Orthorhombic Rh3Co4Ti from first principles

This crystal was built from Rh3Co4Ni (Pmm2; itself made from Co by substitution) by replacing Ni by Ti.

The geometry is from r2SCAN (VASP, 450 eV cutoff) under symmetry constraints. Values from PBEsol (VASP) and the machine-learned potential SevenNet-0 follow a separate relaxation.

Computing times, on virtual CPUs of a shared Intel Xeon server
Method | k-points | One run
r2SCAN (VASP) | 14×9×4 | 5.3 min on 16 CPUs
PBEsol (VASP) | 14×9×4 | 4.1 min on 8 CPUs
SevenNet-0 | n/a | under 1 s on 1 CPU
One run is the wall time to compute the 8-atom cell from scratch, at fixed geometry with those k-points, plus any analysis of its bands, orbitals and charges, which differs between methods.

r2SCAN tends to overstate a metal's moments. The density of states is a broadened average over interpolated bands, and can be 20% or more from the value at the Fermi level itself. The spins were started parallel, and another order may lie lower.

The crystal is orthorhombic (Pmm2). Its primitive cell in POSCAR format:
Rh3Co4Ti
1.0
2.7453 0 0
0 4.1929 0
0 0 8.7874
Co Ti Rh
4 1 3
Direct
0 0.5 0.848
0 0 0.6691
0.5 0.5 0.0801
0 0 0.1564
0.5 0.5 0.5956
0.5 0 0.907
0 0.5 0.3276
0.5 0 0.4162

Property | Method and value
Formation energy (eV/atom) | PBEsol gives −0.111, SevenNet-0 gives −0.143
Spin moment per atom (μB) | PBEsol gives 0.55
Volume per atom (Å³) | PBEsol gives 12.08, SevenNet-0 gives 12.66
Bulk modulus (GPa) | SevenNet-0 gives 175
Density of states at E_F (states/eV per atom) | PBEsol gives 1.08

At 0 K, SevenNet-0 finds no imaginary vibration in a supercell of 64 atoms.